Relaxed structures: LiFeP

In LiFeP, one Fe atom in 8 was replaced by Co, Cu or Pt. All runs used one cell of 24 atoms, in which the atoms and the lattice relaxed.

Co substituting for Fe in LiFeP (P4/nmm), 1 in 8, relaxed in r2SCAN:
{"group": "I-4m2", "cell": {"a": 7.342, "c": 11.658}, "sites": [["Co", "2a", 0, 0, 0], ["Fe", "2b", 0, 0, 0.5], ["Fe", "4f", 0, 0.5, 0.0009], ["Fe", "8g", 0.2488, 0.2488, 0], ["Li", "8i", 0, 0.2479, 0.3269], ["Li", "8i", 0, 0.25, 0.8271], ["P", "8i", 0, 0.2504, 0.6017], ["P", "8i", 0, 0.2515, 0.1025]]}

Co substituting for Fe in LiFeP (P4/nmm), 1 in 8, relaxed in PBEsol:
{"group": "I-4m2", "cell": {"a": 7.301, "c": 11.6}, "sites": [["Co", "2a", 0, 0, 0], ["Fe", "2b", 0, 0, 0.5], ["Fe", "4f", 0, 0.5, 0.001], ["Fe", "8g", 0.2489, 0.2489, 0], ["Li", "8i", 0, 0.248, 0.3272], ["Li", "8i", 0, 0.2504, 0.8273], ["P", "8i", 0, 0.2504, 0.603], ["P", "8i", 0, 0.2514, 0.1038]]}

Cu substituting for Fe in LiFeP (P4/nmm), 1 in 8, relaxed in r2SCAN:
{"group": "I-4m2", "cell": {"a": 7.338, "c": 11.728}, "sites": [["Cu", "2a", 0, 0, 0], ["Fe", "2b", 0, 0, 0.5], ["Fe", "4f", 0, 0.5, 0.0027], ["Fe", "8g", 0.2461, 0.2461, 0], ["Li", "8i", 0, 0.2448, 0.3281], ["Li", "8i", 0, 0.2554, 0.8258], ["P", "8i", 0, 0.2522, 0.6006], ["P", "8i", 0, 0.262, 0.1084]]}

Cu substituting for Fe in LiFeP (P4/nmm), 1 in 8, relaxed in PBEsol:
{"group": "I-4m2", "cell": {"a": 7.298, "c": 11.666}, "sites": [["Cu", "2a", 0, 0, 0], ["Fe", "2b", 0, 0, 0.5], ["Fe", "4f", 0, 0.5, 0.003], ["Fe", "8g", 0.2458, 0.2458, 0], ["Li", "8i", 0, 0.2438, 0.3285], ["Li", "8i", 0, 0.2557, 0.8259], ["P", "8i", 0, 0.2524, 0.6016], ["P", "8i", 0, 0.2617, 0.1096]]}

Pt substituting for Fe in LiFeP (P4/nmm), 1 in 8, relaxed in r2SCAN:
{"group": "I-4m2", "cell": {"a": 7.441, "c": 11.637}, "sites": [["Fe", "2b", 0, 0, 0.5], ["Fe", "4f", 0, 0.5, 0.5028], ["Fe", "8g", 0.2494, 0.2494, 0.5], ["Li", "8i", 0, 0.2451, 0.3282], ["Li", "8i", 0, 0.2549, 0.8258], ["P", "8i", 0, 0.2485, 0.6015], ["P", "8i", 0, 0.2687, 0.1056], ["Pt", "2a", 0, 0, 0]]}

Pt substituting for Fe in LiFeP (P4/nmm), 1 in 8, relaxed in PBEsol:
{"group": "I-4m2", "cell": {"a": 7.404, "c": 11.573}, "sites": [["Fe", "2b", 0, 0, 0.5], ["Fe", "4f", 0, 0.5, 0.5028], ["Fe", "8g", 0.2494, 0.2494, 0.5], ["Li", "8i", 0, 0.2444, 0.3285], ["Li", "8i", 0, 0.2554, 0.8259], ["P", "8i", 0, 0.2485, 0.6025], ["P", "8i", 0, 0.2686, 0.1068], ["Pt", "2a", 0, 0, 0]]}
